Relaxed structures: Cr2O3

Films of Cr2O3 with (010) faces were cut to different thicknesses. Each has the bulk's composition, and bare surfaces. The in-plane lattice was held at the bulk's, and all atoms relaxed.

Cr2O3 (Immm), spin-polarized, not the ground state, relaxed in r2SCAN (VASP):
{"group": "Immm", "cell": {"a": 2.913, "b": 3.907, "c": 9.109}, "sites": [["Cr", "4i", 0, 0, 0.155], ["O", "2b", 0, 0.5, 0.5], ["O", "4j", 0, 0.5, 0.1987]]}

Cr2O3 (Immm), spin-polarized, not the ground state, relaxed in PBEsol (VASP):
{"group": "Immm", "cell": {"a": 2.895, "b": 3.874, "c": 9.079}, "sites": [["Cr", "4i", 0, 0, 0.1548], ["O", "2b", 0, 0.5, 0.5], ["O", "4j", 0, 0.5, 0.1999]]}

Cr2O3 (Immm), spin-polarized, not the ground state, relaxed in SOGGA (VASP):
{"group": "Immm", "cell": {"a": 2.889, "b": 3.869, "c": 9.061}, "sites": [["Cr", "4i", 0, 0, 0.1549], ["O", "2b", 0, 0.5, 0.5], ["O", "4j", 0, 0.5, 0.1996]]}

The (010) surface of Cr2O3 (Immm), 3.9 Å film, spin-polarized, not the ground state, relaxed in r2SCAN (VASP):
10
Lattice="9.1091 0 0 0 2.9131 0 0 0 14.9371" pbc="T T F"
O 4.555 0 6.376
O 1.887 0 6.492
O 7.222 0 6.492
Cr 3.136 1.457 6.605
Cr 5.973 1.457 6.605
Cr 1.419 0 8.332
Cr 7.69 0 8.332
O 2.667 1.457 8.445
O 6.442 1.457 8.445
O 0 1.457 8.561

The (010) surface of Cr2O3 (Immm), 3.9 Å film, spin-polarized, not the ground state, relaxed in PBEsol (VASP):
10
Lattice="9.0787 0 0 0 2.8954 0 0 0 14.9371" pbc="T T F"
O 4.539 0 6.397
O 1.906 0 6.498
O 7.173 0 6.498
Cr 3.131 1.448 6.611
Cr 5.947 1.448 6.611
Cr 1.408 0 8.326
Cr 7.671 0 8.326
O 2.634 1.448 8.439
O 6.445 1.448 8.439
O 0 1.448 8.54

The (010) surface of Cr2O3 (Immm), 3.9 Å film, spin-polarized, not the ground state, relaxed in SOGGA (VASP):
10
Lattice="9.0605 0 0 0 2.889 0 0 0 14.9371" pbc="T T F"
O 4.53 0 6.397
O 1.898 0 6.499
O 7.163 0 6.499
Cr 3.124 1.444 6.612
Cr 5.937 1.444 6.612
Cr 1.406 0 8.326
Cr 7.654 0 8.326
O 2.632 1.444 8.438
O 6.428 1.444 8.438
O 0 1.444 8.54

The (010) surface of Cr2O3 (Immm), 5.8 Å film, spin-polarized, not the ground state, relaxed in r2SCAN (VASP):
15
Lattice="9.1091 0 0 0 2.9131 0 0 0 16.8742" pbc="T T F"
O 4.555 0 6.288
O 1.895 0 6.491
O 7.214 0 6.491
Cr 3.12 1.457 6.543
Cr 5.989 1.457 6.543
Cr 1.412 0 8.437
Cr 7.697 0 8.437
O 0 1.457 8.437
O 2.766 1.457 8.437
O 6.343 1.457 8.437
Cr 3.12 1.457 10.331
Cr 5.989 1.457 10.331
O 1.895 0 10.383
O 7.214 0 10.383
O 4.555 0 10.586

The (010) surface of Cr2O3 (Immm), 5.8 Å film, spin-polarized, not the ground state, relaxed in PBEsol (VASP):
15
Lattice="9.0787 0 0 0 2.8954 0 0 0 16.8742" pbc="T T F"
O 4.539 0 6.243
O 1.908 0 6.526
O 7.171 0 6.526
Cr 3.125 1.448 6.529
Cr 5.954 1.448 6.529
Cr 1.424 0 8.437
Cr 7.654 0 8.437
O 0 1.448 8.437
O 2.745 1.448 8.437
O 6.333 1.448 8.437
O 1.908 0 10.348
O 7.171 0 10.348
Cr 3.125 1.448 10.345
Cr 5.954 1.448 10.345
O 4.539 0 10.631

The (010) surface of Cr2O3 (Immm), 5.8 Å film, spin-polarized, not the ground state, relaxed in SOGGA (VASP):
15
Lattice="9.0605 0 0 0 2.889 0 0 0 16.8742" pbc="T T F"
O 4.53 0 6.241
O 1.901 0 6.529
O 7.159 0 6.529
Cr 3.119 1.444 6.53
Cr 5.942 1.444 6.53
Cr 1.423 0 8.437
Cr 7.638 0 8.437
O 0 1.444 8.437
O 2.744 1.444 8.437
O 6.317 1.444 8.437
O 1.901 0 10.345
O 7.159 0 10.345
Cr 3.119 1.444 10.344
Cr 5.942 1.444 10.344
O 4.53 0 10.633

The (010) surface of Cr2O3 (Immm), 7.7 Å film, spin-polarized, not the ground state, relaxed in r2SCAN (VASP):
20
Lattice="9.1091 0 0 0 2.9131 0 0 0 18.8113" pbc="T T F"
O 4.555 0 6.3
O 1.893 0 6.487
O 7.216 0 6.487
Cr 3.129 1.457 6.55
Cr 5.98 1.457 6.55
Cr 1.412 0 8.376
Cr 7.697 0 8.376
O 0 1.457 8.396
O 2.752 1.457 8.434
O 6.357 1.457 8.434
O 1.802 0 10.377
O 4.555 0 10.415
O 7.307 0 10.377
Cr 3.142 1.457 10.436
Cr 5.967 1.457 10.436
Cr 1.426 0 12.261
Cr 7.683 0 12.261
O 2.661 1.457 12.325
O 6.448 1.457 12.325
O 0 1.457 12.511

The (010) surface of Cr2O3 (Immm), 7.7 Å film, spin-polarized, not the ground state, relaxed in PBEsol (VASP):
20
Lattice="9.0787 0 0 0 2.8954 0 0 0 18.8113" pbc="T T F"
O 4.539 0 6.312
O 1.905 0 6.521
O 7.174 0 6.521
Cr 3.127 1.448 6.559
Cr 5.952 1.448 6.559
Cr 1.409 0 8.386
Cr 7.669 0 8.386
O 0 1.448 8.416
O 2.728 1.448 8.448
O 6.351 1.448 8.448
O 1.812 0 10.363
O 4.539 0 10.396
O 7.267 0 10.363
Cr 3.13 1.448 10.425
Cr 5.949 1.448 10.425
Cr 1.413 0 12.252
Cr 7.666 0 12.252
O 2.635 1.448 12.291
O 6.444 1.448 12.291
O 0 1.448 12.499

The (010) surface of Cr2O3 (Immm), 7.7 Å film, spin-polarized, not the ground state, relaxed in SOGGA (VASP):
20
Lattice="9.0605 0 0 0 2.889 0 0 0 18.8113" pbc="T T F"
O 4.53 0 6.314
O 1.897 0 6.525
O 7.163 0 6.525
Cr 3.12 1.444 6.564
Cr 5.941 1.444 6.564
Cr 1.407 0 8.388
Cr 7.653 0 8.388
O 0 1.444 8.419
O 2.725 1.444 8.45
O 6.335 1.444 8.45
O 1.805 0 10.361
O 4.53 0 10.392
O 7.255 0 10.361
Cr 3.123 1.444 10.423
Cr 5.937 1.444 10.423
Cr 1.41 0 12.248
Cr 7.65 0 12.248
O 2.633 1.444 12.286
O 6.428 1.444 12.286
O 0 1.444 12.497
